Cubic ThLa from first principles

ThLa was derived from ThDy (Pm-3m) by replacing Dy by La.

We optimised the atoms and lattice with plane-wave PBEsol in our DFT code, keeping the symmetry. For comparison we relaxed it with the machine-learned potential SevenNet-0.

Computing times, on virtual CPUs of a shared Intel Xeon (Granite Rapids) server
Method | k-points | One run
PBEsol (our DFT code) | 10×10×10 | 9.4 s on 1 CPU
SevenNet-0 | n/a | under 1 s on 1 CPU
One run is the wall time to compute the 2-atom cell from scratch, at fixed geometry with those k-points, plus any analysis of its bands, orbitals and charges, which differs between methods.

A machine-learned potential finds that this structure, once disturbed, distorts and gains at least 158 meV per atom. The Fermi velocity is from interpolated bands, which at times puts it 10 to 20% too low. The density of states is a broadened average over interpolated bands, and can be 20% or more from the value at the Fermi level itself.

The crystal is cubic (Pm-3m). Its primitive cell in POSCAR format:
ThLa
1.0
3.992 0 0
0 3.992 0
0 0 3.992
La Th
1 1
Direct
0 0 0
0.5 0.5 0.5

Property | Method and value
Formation energy (eV/atom) | PBEsol gives 0.219, SevenNet-0 gives 0.143
Volume per atom (Å³) | PBEsol gives 31.81, SevenNet-0 gives 33.62
Density of states at E_F (states/eV per atom) | PBEsol gives 2.08
Highest phonon at Γ (cm⁻¹) | PBEsol gives 82, SevenNet-0 gives 31
Mean Fermi velocity (10⁵ m/s) | PBEsol gives 3.6

It has no band gap in PBEsol, and the states at the Fermi level are mainly Th d and La d. r2SCAN in our DFT code has no result, as its electronic state failed the program's own checks.

At 0 K, PBEsol finds it unstable against strain, though PBEsol in the program VASP finds no imaginary vibration at the zone centre. In PBEsol it is unstable against its elements.